Crystal record: NbRu2Ni (P4/mmm)

This crystal was built from TaRu2Ni (P4/mmm) by replacing Ta by Nb.

Method
The geometry is from r2SCAN (our DFT code, 500 eV cutoff) under symmetry constraints. Values from PBEsol (our DFT code) follow a separate relaxation.

Computing times, on virtual CPUs of a shared AMD EPYC server
Method | k-points | One run
r2SCAN (our DFT code) | 11×11×11 | 36 s on 1 CPU
PBEsol (our DFT code) | 11×11×11 | 22 s on 1 CPU
r2SCAN-L (VASP) | 11×11×11 | not given
SCAN (VASP) | 11×11×11 | not given
HSE06 (our DFT code) | 9×9×9 | 42 s on 4 CPUs
One run is the wall time to compute the 4-atom cell from scratch, at fixed geometry with those k-points, plus any analysis of its bands, orbitals and charges, which differs between methods.

The properties listed below are for a state with no moment on Ni. The plasma energy is the unscreened one, from the bands' slopes on the Fermi surface, which was sampled on a fine grid of its own, and not on the k-mesh. It is not the plasmon's energy, which is shifted by transitions between bands. Among metals that have been measured, Drude fits to optical data mostly come within 10% of such values for simple and noble metals. They are up to about 40% lower for transition metals and their compounds, and lower still for strongly correlated ones. The mean over directions is a root mean square. The resistivity is only the part that phonons cause in a perfect, ordered crystal, by the Boltzmann equation with harmonic phonons and no thermal expansion. In tests, half of 74 compounds measured 1.1 to 2 times r2SCAN's value, or 1.2 to 2.1 times PBEsol's, in part from their defects. A quarter measured more, carbides often several times as much, and a few about a third less than was computed. The mean over directions is the inverse of the mean conductivity, and is near a polycrystal's value.

Structure
The crystal is tetragonal (P4/mmm). Its primitive cell in fractional coordinates:
a, b, c = 3.836, 3.836, 3.721 Å; α, β, γ = 90°, 90°, 90°
Ni 0.5 0.5 0
Ru 0 0.5 0.5
Ru 0.5 0 0.5
Nb 0 0 0

Properties
Property | Method and value
Formation energy (eV/atom) | r2SCAN gives −0.228, PBEsol gives −0.215
Volume per atom (Å³) | r2SCAN gives 13.69, PBEsol gives 13.49
Resistivity from phonons at 300 K (mean over directions), in μΩ cm | r2SCAN gives 14.3, PBEsol gives 13.9
Drude plasma energy (mean over directions), in eV | r2SCAN gives 6.20, PBEsol gives 6.18

It has no band gap in r2SCAN, and the states at the Fermi level are mainly Ru d. It has none in HSE06 either.

Stability
At 0 K, r2SCAN finds no imaginary vibration in a supercell of 256 atoms.